Ti4FeS8 (F-43m)

This crystal was built from V4GaS8 (F-43m) by replacing Ga by Fe, then replacing V by Ti.

Method
VASP relaxed the cell in PBEsol, with PBE PAW potentials (S, Ti_sv, Fe), a 500 eV cutoff, Gaussian smearing of 0.1 eV. That geometry also served for r2SCAN (VASP). A copy was also relaxed with the machine-learned potential PET-OMat-S.

Computing times, on virtual CPUs of a shared Intel Xeon server
Method | k-points | One run
PBEsol (VASP) | 6×6×6 | 2.7 min on 6 CPUs
r2SCAN (VASP) | 6×6×6 | 17 min on 4 CPUs
PET-OMat-S | n/a | under 1 s on 1 CPU
One run is the wall time to compute the 13-atom cell from scratch, at fixed geometry with those k-points, plus any analysis of its bands, orbitals and charges, which differs between methods.

The formation energy's elemental references include the S8 molecule. The density of states is a broadened average over interpolated bands, and can be 20% or more from the value at the Fermi level itself. The spins were started parallel, and another order may lie lower.

Structure
data_Ti4FeS8
_symmetry_space_group_name_H-M 'F-43m'
_symmetry_Int_Tables_number 216
_cell_length_a 9.798
_cell_length_b 9.798
_cell_length_c 9.798
_cell_angle_alpha 90
_cell_angle_beta 90
_cell_angle_gamma 90
loop_
_atom_site_label
_atom_site_fract_x
_atom_site_fract_y
_atom_site_fract_z
S1 0.1288 0.1288 0.1288
S2 0.1234 0.1234 0.6234
Ti1 0.1205 0.1205 0.3795
Fe1 0 0 0

Stability
At 0 K, PET-OMat-S finds it unstable against strain.

Properties
Property | PBEsol | PET-OMat-S | r2SCAN
Formation energy (eV/atom) | −1.237 | −1.179 | n/a
Spin moment per atom (μB) | 0.20 | n/a | 0.18
Volume per atom (Å³) | 18.09 | 19.11 | n/a
Density of states within 0.4 eV of E_F (states/eV per atom) | 0.66 | n/a | 0.55

It has no band gap in PBEsol, and the states at the Fermi level are mainly Ti d and Fe d.